Relaxed structures: In2AlAsSb2

The amount of Si in In2AlAsSb2 was varied, by putting it in place of one Al atom (next to 4 Sb) in cells of 48 and 24 atoms. In each cell the atoms and the lattice relaxed.

In2AlAsSb2 (P3m1), relaxed in PBEsol (our DFT code):
{"group": "P3m1", "cell": {"a": 4.42, "c": 21.656}, "sites": [["Al", "1b", "1/3", "2/3", 0.1641], ["Al", "1c", "2/3", "1/3", 0.8418], ["As", "1a", 0, 0, 0.1356], ["As", "1b", "1/3", "2/3", 0.2774], ["In", "1a", 0, 0, 0.0137], ["In", "1a", 0, 0, 0.4941], ["In", "1b", "1/3", "2/3", 0.6729], ["In", "1c", "2/3", "1/3", 0.3148], ["Sb", "1a", 0, 0, 0.6235], ["Sb", "1b", "1/3", "2/3", 0.8028], ["Sb", "1c", "2/3", "1/3", 0.4451], ["Sb", "1c", "2/3", "1/3", 0.9643]]}

In2AlAsSb2 (P3m1), relaxed in TM (VASP):
{"group": "P3m1", "cell": {"a": 4.405, "c": 21.654}, "sites": [["Al", "1b", "1/3", "2/3", 0.1641], ["Al", "1c", "2/3", "1/3", 0.8422], ["As", "1a", 0, 0, 0.1365], ["As", "1b", "1/3", "2/3", 0.277], ["In", "1a", 0, 0, 0.0147], ["In", "1a", 0, 0, 0.4937], ["In", "1b", "1/3", "2/3", 0.6731], ["In", "1c", "2/3", "1/3", 0.3144], ["Sb", "1a", 0, 0, 0.6229], ["Sb", "1b", "1/3", "2/3", 0.803], ["Sb", "1c", "2/3", "1/3", 0.4442], ["Sb", "1c", "2/3", "1/3", 0.9644]]}

In2AlAsSb2 (P3m1), relaxed in PBE0 (our DFT code):
{"group": "P3m1", "cell": {"a": 4.423, "c": 21.64}, "sites": [["Al", "1b", "1/3", "2/3", 0.1651], ["Al", "1c", "2/3", "1/3", 0.8408], ["As", "1a", 0, 0, 0.134], ["As", "1b", "1/3", "2/3", 0.2783], ["In", "1a", 0, 0, 0.0113], ["In", "1a", 0, 0, 0.4946], ["In", "1b", "1/3", "2/3", 0.6717], ["In", "1c", "2/3", "1/3", 0.3177], ["Sb", "1a", 0, 0, 0.624], ["Sb", "1b", "1/3", "2/3", 0.802], ["Sb", "1c", "2/3", "1/3", 0.447], ["Sb", "1c", "2/3", "1/3", 0.9635]]}

In2AlAsSb2 (P3m1), relaxed in HSE06 (our DFT code):
{"group": "P3m1", "cell": {"a": 4.428, "c": 21.65}, "sites": [["Al", "1b", "1/3", "2/3", 0.165], ["Al", "1c", "2/3", "1/3", 0.8408], ["As", "1a", 0, 0, 0.1341], ["As", "1b", "1/3", "2/3", 0.2783], ["In", "1a", 0, 0, 0.0113], ["In", "1a", 0, 0, 0.4946], ["In", "1b", "1/3", "2/3", 0.6717], ["In", "1c", "2/3", "1/3", 0.3176], ["Sb", "1a", 0, 0, 0.6241], ["Sb", "1b", "1/3", "2/3", 0.802], ["Sb", "1c", "2/3", "1/3", 0.447], ["Sb", "1c", "2/3", "1/3", 0.9635]]}

Si substituting for Al (next to 4 Sb) in In2AlAsSb2 (P3m1), 12.5% Si, relaxed in PBEsol (our DFT code):
{"group": "P3m1", "cell": {"a": 8.855, "c": 21.621}, "sites": [["Al", "1b", "1/3", "2/3", 0.1637], ["Al", "3d", 0.0038, 0.5019, 0.8432], ["Al", "3d", 0.3332, 0.1666, 0.1643], ["As", "1b", "1/3", "2/3", 0.2776], ["As", "1c", "2/3", "1/3", 0.1365], ["As", "3d", 0.166, 0.3321, 0.1352], ["As", "3d", 0.3331, 0.1665, 0.2778], ["In", "1a", 0, 0, 0.3143], ["In", "1b", "1/3", "2/3", 0.6716], ["In", "1c", "2/3", "1/3", 0.0152], ["In", "1c", "2/3", "1/3", 0.4959], ["In", "3d", 0.1669, 0.3337, 0.4925], ["In", "3d", 0.1675, 0.3351, 0.0135], ["In", "3d", 0.329, 0.1645, 0.6721], ["In", "3d", 0.5002, 0.0004, 0.3144], ["Sb", "1a", 0, 0, 0.4448], ["Sb", "1a", 0, 0, 0.9624], ["Sb", "1b", "1/3", "2/3", 0.8019], ["Sb", "1c", "2/3", "1/3", 0.6266], ["Sb", "3d", 0.1671, 0.3342, 0.6225], ["Sb", "3d", 0.3303, 0.1651, 0.8035], ["Sb", "3d", 0.5008, 0.0015, 0.9649], ["Sb", "3d", 0.501, 0.002, 0.4452], ["Si", "1a", 0, 0, 0.8425]]}

Si substituting for Al (next to 4 Sb) in In2AlAsSb2 (P3m1), 12.5% Si, relaxed in r2SCAN (VASP):
{"group": "P3m1", "cell": {"a": 8.899, "c": 21.71}, "sites": [["Al", "1b", "1/3", "2/3", 0.164], ["Al", "3d", 0.0027, 0.5013, 0.8431], ["Al", "3d", 0.3331, 0.1665, 0.1646], ["As", "1b", "1/3", "2/3", 0.2773], ["As", "1c", "2/3", "1/3", 0.1361], ["As", "3d", 0.1659, 0.3319, 0.1349], ["As", "3d", 0.3332, 0.1666, 0.2777], ["In", "1a", 0, 0, 0.3144], ["In", "1b", "1/3", "2/3", 0.672], ["In", "1c", "2/3", "1/3", 0.0148], ["In", "1c", "2/3", "1/3", 0.4949], ["In", "3d", 0.1668, 0.3336, 0.4929], ["In", "3d", 0.1672, 0.3343, 0.0132], ["In", "3d", 0.3306, 0.1653, 0.6723], ["In", "3d", 0.5001, 0.0002, 0.3143], ["Sb", "1a", 0, 0, 0.445], ["Sb", "1a", 0, 0, 0.962], ["Sb", "1b", "1/3", "2/3", 0.8025], ["Sb", "1c", "2/3", "1/3", 0.6258], ["Sb", "3d", 0.1669, 0.3339, 0.6232], ["Sb", "3d", 0.3326, 0.1663, 0.8036], ["Sb", "3d", 0.5005, 0.001, 0.4452], ["Sb", "3d", 0.5006, 0.0012, 0.9649], ["Si", "1a", 0, 0, 0.8415]]}

Si substituting for Al (next to 4 Sb) in In2AlAsSb2 (P3m1), 12.5% Si, relaxed in HSE06 (our DFT code) (doubtful: differences from other cells or methods may come from unequal k-meshes, smearings or other settings):
{"group": "P3m1", "cell": {"a": 8.874, "c": 21.751}, "sites": [["Al", "1b", "1/3", "2/3", 0.1639], ["Al", "3d", 0.0019, 0.5009, 0.8428], ["Al", "3d", 0.3328, 0.1664, 0.1646], ["As", "1b", "1/3", "2/3", 0.2771], ["As", "1c", "2/3", "1/3", 0.1354], ["As", "3d", 0.166, 0.3319, 0.134], ["As", "3d", 0.3331, 0.1666, 0.2778], ["In", "1a", 0, 0, 0.3154], ["In", "1b", "1/3", "2/3", 0.6725], ["In", "1c", "2/3", "1/3", 0.0143], ["In", "1c", "2/3", "1/3", 0.4952], ["In", "3d", 0.0002, 0.5001, 0.3152], ["In", "3d", 0.1668, 0.3337, 0.0124], ["In", "3d", 0.1669, 0.3338, 0.4938], ["In", "3d", 0.3315, 0.1657, 0.6727], ["Sb", "1a", 0, 0, 0.4457], ["Sb", "1a", 0, 0, 0.9609], ["Sb", "1b", "1/3", "2/3", 0.8026], ["Sb", "1c", "2/3", "1/3", 0.6254], ["Sb", "3d", 0.1669, 0.3337, 0.6236], ["Sb", "3d", 0.3334, 0.1667, 0.8034], ["Sb", "3d", 0.5004, 0.0008, 0.4456], ["Sb", "3d", 0.5006, 0.0012, 0.9643], ["Si", "1a", 0, 0, 0.8407]]}

Si substituting for Al (next to 4 Sb) in In2AlAsSb2 (P3m1), 12.5% Si, relaxed in LDA (CP2K):
{"group": "P3m1", "cell": {"a": 8.789, "c": 21.424}, "sites": [["Al", "1b", "1/3", "2/3", 0.1636], ["Al", "3d", 0.0033, 0.5016, 0.8429], ["Al", "3d", 0.3331, 0.1666, 0.1642], ["As", "1b", "1/3", "2/3", 0.2776], ["As", "1c", "2/3", "1/3", 0.1364], ["As", "3d", 0.166, 0.332, 0.1351], ["As", "3d", 0.3331, 0.1665, 0.2779], ["In", "1a", 0, 0, 0.3148], ["In", "1b", "1/3", "2/3", 0.6718], ["In", "1c", "2/3", "1/3", 0.0147], ["In", "1c", "2/3", "1/3", 0.4956], ["In", "3d", 0.1668, 0.3337, 0.4928], ["In", "3d", 0.1674, 0.3348, 0.0129], ["In", "3d", 0.3296, 0.1648, 0.6721], ["In", "3d", 0.5002, 0.0003, 0.3147], ["Sb", "1a", 0, 0, 0.4452], ["Sb", "1a", 0, 0, 0.9623], ["Sb", "1b", "1/3", "2/3", 0.8022], ["Sb", "1c", "2/3", "1/3", 0.6264], ["Sb", "3d", 0.1671, 0.3342, 0.6229], ["Sb", "3d", 0.3317, 0.1658, 0.8034], ["Sb", "3d", 0.5007, 0.0015, 0.9647], ["Sb", "3d", 0.5008, 0.0016, 0.4455], ["Si", "1a", 0, 0, 0.8419]]}

Si substituting for Al (next to 4 Sb) in In2AlAsSb2 (P3m1), 25% Si, spin-polarized, relaxed in PBEsol (our DFT code):
24
Lattice="4.4418 0 0 -2.2209 3.8467 0 0 0 42.8664" pbc="T T T"
In 0 0 0.31
As 0 0 2.952
Al 0 2.564 3.55
As 0 2.564 6.008
In 2.221 1.282 6.801
Sb 2.221 1.282 9.626
In 0 0 10.658
Sb 0 0 13.475
In 0 2.564 14.509
Sb 0 2.564 17.344
Si 2.221 1.282 17.996
Sb 2.221 1.282 20.571
In 0 0 21.619
As 0 0 24.253
Al 0 2.564 24.854
As 0 2.564 27.307
In 2.221 1.282 28.109
Sb 2.221 1.282 30.928
In 0 0 31.972
Sb 0 0 34.775
In 0 2.564 35.826
Sb 0 2.564 38.641
Al 2.221 1.282 39.473
Sb 2.221 1.282 42.123

Si substituting for Al (next to 4 Sb) in In2AlAsSb2 (P3m1), 25% Si, spin-polarized, relaxed in r2SCAN (VASP):
24
Lattice="4.4602 0 0 -2.2301 3.8626 0 0 0 43.1547" pbc="T T T"
In 0 0 0.297
As 0 0 2.952
Al 0 2.575 3.58
As 0 2.575 6.036
In 2.23 1.288 6.838
Sb 2.23 1.288 9.68
In 0 0 10.719
Sb 0 0 13.556
In 0 2.575 14.596
Sb 0 2.575 17.451
Si 2.23 1.288 18.129
Sb 2.23 1.288 20.716
In 0 0 21.776
As 0 0 24.416
Al 0 2.575 25.051
As 0 2.575 27.499
In 2.23 1.288 28.321
Sb 2.23 1.288 31.149
In 0 0 32.197
Sb 0 0 35.014
In 0 2.575 36.064
Sb 0 2.575 38.897
Al 2.23 1.288 39.735
Sb 2.23 1.288 42.397

Si substituting for Al (next to 4 Sb) in In2AlAsSb2 (P3m1), 25% Si, spin-polarized, relaxed in TM (VASP):
24
Lattice="4.4303 0 0 -2.2152 3.8368 0 0 0 42.7752" pbc="T T T"
In 0 0 0.334
As 0 0 2.973
Al 0 2.558 3.564
As 0 2.558 6.011
In 2.215 1.279 6.808
Sb 2.215 1.279 9.621
In 0 0 10.661
Sb 0 0 13.471
In 0 2.558 14.518
Sb 0 2.558 17.336
Si 2.215 1.279 17.931
Sb 2.215 1.279 20.498
In 0 0 21.541
As 0 0 24.173
Al 0 2.558 24.767
As 0 2.558 27.209
In 2.215 1.279 28.013
Sb 2.215 1.279 30.83
In 0 0 31.89
Sb 0 0 34.692
In 0 2.558 35.757
Sb 0 2.558 38.568
Al 2.215 1.279 39.398
Sb 2.215 1.279 42.045

Si substituting for Al (next to 4 Sb) in In2AlAsSb2 (P3m1), 25% Si, spin-polarized, relaxed in LDA (CP2K):
24
Lattice="4.4081 0 0 -2.2041 3.8175 0 0 0 42.5059" pbc="T T T"
In 0 0 0.298
As 0 0 2.924
Al 0 2.545 3.52
As 0 2.545 5.958
In 2.204 1.273 6.751
Sb 2.204 1.273 9.551
In 0 0 10.57
Sb 0 0 13.363
In 0 2.545 14.384
Sb 0 2.545 17.192
Si 2.204 1.273 17.842
Sb 2.204 1.273 20.399
In 0 0 21.431
As 0 0 24.049
Al 0 2.545 24.648
As 0 2.545 27.08
In 2.204 1.273 27.882
Sb 2.204 1.273 30.676
In 0 0 31.705
Sb 0 0 34.485
In 0 2.545 35.522
Sb 0 2.545 38.315
Al 2.204 1.273 39.136
Sb 2.204 1.273 41.763
